Relaxed structures: Pb2Sn8Se5Te5

One point defect at a time was put into Pb2Sn8Se5Te5: Se-on-Te antisite (site 1 of 5); Pb vacancy (next to 6 Se). The perfect cell has 40 atoms. Its lattice was held, and the atoms relaxed.

Pb2Sn8Se5Te5 (P1), relaxed in r2SCAN:
40
Lattice="0 8.7751 0 1.1362 0 -8.9877 -15.6835 -2.1938 -0.0891" pbc="T T T"
Se -11.462 2.196 -8.373
Se -11.462 6.583 -8.373
Sn -8.51 2.194 -8.163
Sn -8.51 6.581 -8.163
Te -5.282 2.195 -7.562
Te -5.282 6.583 -7.562
Sn -2.13 2.196 -7.462
Sn -2.13 6.584 -7.462
Se -14.781 -0.002 -6.837
Se -14.781 4.386 -6.837
Sn -11.875 -0.001 -6.603
Sn -11.875 4.386 -6.603
Te -8.717 -0.001 -5.74
Te -8.717 4.386 -5.74
Sn -5.653 -0.001 -5.497
Sn -5.653 4.387 -5.497
Te -2.479 0.002 -4.846
Pb -15.039 2.194 -4.804
Te -2.479 4.389 -4.846
Pb -15.039 6.581 -4.804
Se -11.991 2.195 -3.84
Se -11.991 6.582 -3.84
Sn -9.115 2.193 -3.665
Sn -9.115 6.58 -3.665
Te -5.834 2.195 -3.067
Te -5.834 6.582 -3.067
Sn -2.762 2.192 -2.777
Sn -2.762 6.58 -2.777
Se -15.297 -0.002 -2.327
Se -15.297 4.386 -2.327
Sn -12.431 -0.002 -2.059
Sn -12.431 4.385 -2.059
Te -9.202 -0.001 -1.237
Te -9.202 4.386 -1.237
Sn -6.155 -0.001 -0.987
Sn -6.155 4.387 -0.987
Se -3.004 0.004 -0.296
Se -3.004 4.392 -0.296
Pb -0.007 0 -0.222
Pb -0.007 4.388 -0.222

A neutral Se-on-Te antisite (site 1 of 5) in Pb2Sn8Se5Te5 (P1), 40-atom cell, relaxed in r2SCAN:
40
Lattice="0 8.7751 0 1.1362 0 -8.9877 -15.6835 -2.1938 -0.0891" pbc="T T T"
Se -11.47 2.181 -8.397
Se -11.467 6.601 -8.403
Sn -8.46 2.083 -8.256
Sn -8.477 6.692 -8.257
Te -5.291 2.201 -7.543
Sn -2.135 2.19 -7.462
Te -5.285 6.576 -7.544
Sn -2.145 6.591 -7.462
Se -14.785 -0.001 -6.835
Se -14.767 4.387 -6.839
Sn -11.879 0.001 -6.62
Sn -11.867 4.387 -6.634
Te -8.715 -0.001 -5.741
Te -8.72 4.385 -5.722
Sn -5.65 -0.001 -5.481
Sn -5.666 4.387 -5.465
Te -2.484 0.002 -4.834
Pb -15.04 2.196 -4.803
Te -2.486 4.386 -4.826
Pb -15.031 6.58 -4.804
Se -11.996 2.209 -3.864
Se -11.998 6.568 -3.861
Sn -9.132 2.207 -3.673
Sn -9.109 6.563 -3.673
Te -5.835 2.186 -3.047
Te -5.848 6.591 -3.049
Sn -2.803 2.188 -2.766
Sn -2.77 6.582 -2.762
Se -15.204 -0.002 -2.316
Se -15.298 4.387 -2.323
Sn -12.401 -0.007 -2.061
Sn -12.43 4.39 -2.073
Te -9.194 4.386 -1.237
Se -9.143 0 -1.145
Sn -6.29 -0.006 -0.956
Sn -6.144 4.392 -0.975
Se -3.027 0.002 -0.286
Se -3.015 4.393 -0.288
Pb -0.005 -0.001 -0.217
Pb 0.013 4.389 -0.221

A neutral Se-on-Te antisite (site 1 of 5) in Pb2Sn8Se5Te5 (P1), 40-atom cell, relaxed in PBEsol:
40
Lattice="0 8.6986 0 1.1931 0 -8.691 -15.4643 -2.1746 0.0408" pbc="T T T"
Se -11.252 2.172 -8.118
Se -11.265 6.534 -8.114
Sn -8.295 2.091 -7.88
Sn -8.299 6.605 -7.877
Te -5.181 2.179 -7.321
Te -5.184 6.527 -7.32
Sn -2.026 2.164 -7.103
Sn -2.02 6.536 -7.1
Se 0.884 2.171 -6.529
Se 0.884 6.527 -6.529
Sn -11.639 -0.012 -6.207
Sn -11.62 4.352 -6.213
Te -8.565 -0.001 -5.562
Te -8.569 4.349 -5.573
Sn -5.481 0 -5.201
Sn -5.516 4.351 -5.203
Te -2.434 0.004 -4.731
Te -2.44 4.354 -4.728
Pb -14.778 2.171 -4.372
Pb -14.76 6.522 -4.369
Se -11.788 2.18 -3.737
Se -11.789 6.524 -3.748
Sn -8.906 2.149 -3.412
Sn -8.901 6.541 -3.419
Te -5.74 2.177 -2.969
Te -5.756 6.529 -2.973
Sn -2.636 2.171 -2.538
Sn -2.639 6.518 -2.539
Se -15.077 0.001 -2.123
Se -15.144 4.347 -2.132
Sn -12.14 -0.002 -1.821
Sn -12.199 4.339 -1.838
Se -9.095 0.002 -1.203
Te -9.089 4.348 -1.206
Sn -6.127 0 -0.858
Sn -5.969 4.351 -0.842
Se -3.074 0.008 -0.374
Se -3.027 4.356 -0.371
Pb 0 0 -0.08
Pb -15.429 2.17 -0.037

A neutral Se-on-Te antisite (site 1 of 5) in Pb2Sn8Se5Te5 (P1), 40-atom cell, relaxed in r2SCAN+rVV10:
40
Lattice="0 8.7327 0 1.1783 0 -8.8472 -15.5755 -2.1832 -0.0006" pbc="T T T"
Se -11.357 2.176 -8.218
Se -11.357 6.565 -8.222
Sn -8.357 2.077 -8.067
Sn -8.371 6.654 -8.068
Te -5.224 2.19 -7.416
Te -5.223 6.55 -7.416
Sn -2.068 2.172 -7.301
Sn -2.073 6.561 -7.3
Se -14.676 -0.003 -6.664
Se -14.665 4.367 -6.666
Sn -11.755 -0.004 -6.413
Sn -11.742 4.364 -6.424
Te -8.635 0.001 -5.628
Te -8.638 4.364 -5.628
Sn -5.566 -0.002 -5.335
Sn -5.593 4.367 -5.329
Te -2.449 0.008 -4.774
Te -2.45 4.367 -4.766
Pb -14.909 2.182 -4.584
Pb -14.895 6.544 -4.584
Se -11.882 2.195 -3.756
Se -11.885 6.543 -3.758
Sn -9.018 2.186 -3.539
Sn -8.997 6.54 -3.54
Te -5.773 2.182 -2.988
Te -5.79 6.558 -2.991
Sn -2.726 2.178 -2.67
Sn -2.697 6.545 -2.666
Se -15.114 -0.001 -2.215
Se -15.209 4.365 -2.224
Sn -12.282 -0.009 -1.933
Sn -12.312 4.364 -1.946
Te -9.137 4.366 -1.194
Se -9.101 0.001 -1.143
Sn -6.226 -0.004 -0.898
Sn -6.062 4.369 -0.898
Se -3.043 0.004 -0.307
Se -3.023 4.378 -0.31
Pb -0.01 -0.001 -0.166
Pb 0.017 4.363 -0.168

A neutral Pb vacancy (next to 6 Se) in Pb2Sn8Se5Te5 (P1), 40-atom cell, relaxed in r2SCAN:
39
Lattice="0 8.7751 0 1.1362 0 -8.9877 -15.6835 -2.1938 -0.0891" pbc="T T T"
Se -11.491 2.187 -8.429
Se -11.467 6.583 -8.428
Sn -8.556 2.172 -8.138
Sn -8.695 6.599 -8.122
Te -5.305 2.2 -7.533
Sn -1.981 2.178 -7.485
Te -5.248 6.563 -7.531
Sn -2.01 6.603 -7.47
Se -14.81 -0.015 -6.86
Se -14.773 4.406 -6.836
Sn -12.001 -0.028 -6.681
Sn -11.976 4.406 -6.668
Te -8.742 0.002 -5.739
Te -8.716 4.379 -5.734
Sn -5.657 -0.006 -5.446
Sn -5.597 4.394 -5.406
Te -2.491 4.392 -4.867
Te -2.486 -0.002 -4.849
Pb -15.022 6.584 -4.849
Pb -15.019 2.192 -4.682
Se -11.968 2.199 -3.86
Se -11.994 6.58 -3.889
Sn -9.14 2.19 -3.584
Sn -9.151 6.582 -3.616
Te -5.824 2.177 -3.045
Te -5.815 6.589 -3.039
Sn -2.6 6.595 -2.774
Sn -2.55 2.196 -2.749
Se -15.355 0.074 -2.428
Se -15.323 4.325 -2.437
Sn -12.497 0.001 -2.079
Sn -12.556 4.394 -2.102
Te -9.276 -0.013 -1.258
Te -9.226 4.391 -1.247
Sn -5.9 0.008 -0.852
Sn -6.151 4.39 -0.938
Se -3.117 0.008 -0.353
Se -3.013 4.376 -0.309
Pb 0.023 4.391 -0.313

A neutral Pb vacancy (next to 6 Se) in Pb2Sn8Se5Te5 (P1), 40-atom cell, relaxed in PBEsol:
39
Lattice="0 8.6986 0 1.1931 0 -8.691 -15.4643 -2.1746 0.0408" pbc="T T T"
Se -11.251 2.172 -8.144
Se -11.237 6.537 -8.136
Sn -8.301 2.174 -7.78
Sn -8.467 6.544 -7.787
Te -5.169 2.163 -7.326
Te -5.166 6.509 -7.338
Sn -1.895 2.149 -7.085
Sn -1.939 6.557 -7.081
Se 0.887 2.176 -6.521
Se 0.889 6.519 -6.518
Sn -11.727 -0.051 -6.26
Sn -11.726 4.408 -6.244
Te -8.596 0.015 -5.563
Te -8.586 4.345 -5.574
Sn -5.508 -0.019 -5.187
Sn -5.467 4.349 -5.187
Te -2.46 -0.019 -4.761
Te -2.464 4.335 -4.757
Pb -14.779 -2.159 -4.349
Pb -14.782 2.178 -4.33
Se -11.789 6.521 -3.785
Se -11.78 2.195 -3.738
Sn -8.942 2.187 -3.406
Sn -8.901 6.536 -3.415
Te -5.742 2.158 -2.995
Te -5.742 6.511 -2.987
Sn -2.525 2.179 -2.504
Sn -2.514 6.537 -2.509
Se -15.146 0.029 -2.168
Se -15.14 4.321 -2.167
Sn -12.268 0.021 -1.822
Sn -12.294 4.347 -1.843
Te -9.113 -0.004 -1.228
Te -9.113 4.362 -1.215
Sn -5.832 -0.012 -0.798
Sn -5.986 4.341 -0.818
Se -3.067 -0.013 -0.411
Se -3.036 4.321 -0.41
Pb -15.433 2.188 -0.033

A neutral Pb vacancy (next to 6 Se) in Pb2Sn8Se5Te5 (P1), 40-atom cell, relaxed in r2SCAN+rVV10:
39
Lattice="0 8.7327 0 1.1783 0 -8.8472 -15.5755 -2.1832 -0.0006" pbc="T T T"
Se -11.379 2.171 -8.253
Se -11.36 6.549 -8.254
Sn -8.388 2.175 -7.935
Sn -8.569 6.561 -7.932
Te -5.246 2.176 -7.428
Te -5.219 6.538 -7.432
Sn -1.908 2.169 -7.31
Sn -1.946 6.583 -7.295
Se 0.872 2.174 -6.678
Se 0.887 6.565 -6.661
Sn -11.849 -0.027 -6.476
Sn -11.844 4.394 -6.463
Te -8.672 -0.001 -5.641
Te -8.659 4.356 -5.642
Sn -5.569 -0.013 -5.29
Sn -5.526 4.374 -5.274
Te -2.468 -0.006 -4.807
Te -2.475 4.365 -4.807
Pb -14.888 6.558 -4.605
Pb -14.892 2.186 -4.503
Se -11.88 2.191 -3.759
Se -11.895 6.54 -3.793
Sn -9.029 2.184 -3.468
Sn -8.999 6.556 -3.486
Te -5.795 2.169 -3.008
Te -5.792 6.543 -3.005
Sn -2.52 6.571 -2.663
Sn -2.515 2.191 -2.649
Se -15.259 0.046 -2.281
Se -15.239 4.332 -2.287
Sn -12.409 4.386 -1.967
Sn -12.371 -0.003 -1.948
Te -9.197 -0.012 -1.222
Te -9.172 4.365 -1.214
Sn -5.854 -0.004 -0.799
Sn -6.045 4.367 -0.845
Se -3.077 -0.001 -0.366
Se -3.038 4.349 -0.349
Pb -15.538 2.19 -0.22
